Tetragonal Ir3PtCu4 from first principles

This crystal was modelled from Ir3PtAl4 (P4/mmm) by replacing Al by Cu.

Structure relaxed by r2SCAN in our DFT code. Relaxed separately: PBEsol (our DFT code).

Computing times, on virtual CPUs of a shared AMD EPYC server
Method | k-points | One run
r2SCAN (our DFT code) | 12×12×3 | 50 s on 1 CPU
r2SCAN (GPAW) | 12×12×3 | not given
PBEsol (our DFT code) | 12×12×3 | 40 s on 1 CPU
MS1 (VASP) | 12×12×3 | not given
HSE06 (our DFT code) | 10×10×3 | 41 s on 6 CPUs
One run is the wall time to compute the 8-atom cell from scratch, at fixed geometry with those k-points, plus any analysis of its bands, orbitals and charges, which differs between methods.

The cell's proportions changed by 24% as it relaxed. The resistivity is only the part that phonons cause in a perfect, ordered crystal, by the Boltzmann equation with harmonic phonons and no thermal expansion. In tests, half of 74 compounds measured 1.1 to 2 times r2SCAN's value, or 1.2 to 2.1 times PBEsol's, in part from their defects. A quarter measured more, carbides often several times as much, and a few about a third less than was computed. Spin-orbit coupling is left out, and can matter with Ir or Pt: in tests with Ta, W, Re, Ir and Pt, leaving it out put the resistivity 4 to 36% low. The mean over directions is the inverse of the mean conductivity, and is near a polycrystal's value.

The crystal is tetragonal (P4/mmm). Its primitive cell in fractional coordinates:
a, b, c = 2.677, 2.677, 14.668 Å; α, β, γ = 90°, 90°, 90°
Cu 0.5 0.5 0.1243
Cu 0.5 0.5 0.8757
Cu 0.5 0.5 0.373
Cu 0.5 0.5 0.627
Ir 0 0 0
Ir 0 0 0.2485
Ir 0 0 0.7515
Pt 0 0 0.5

At 0 K, PBEsol finds no imaginary vibration in a supercell of 400 atoms. In r2SCAN it is unstable against its elements.

Property | r2SCAN | PBEsol
Formation energy (eV/atom) | 0.169 | 0.189
Volume per atom (Å³) | 13.14 | 12.97
Resistivity from phonons at 300 K (mean over directions), in μΩ cm | n/a | 19.0
Bulk modulus (GPa) | n/a | 253

It has no band gap in r2SCAN, and the states at the Fermi level are mainly Ir d and Cu d. It has none in HSE06 either.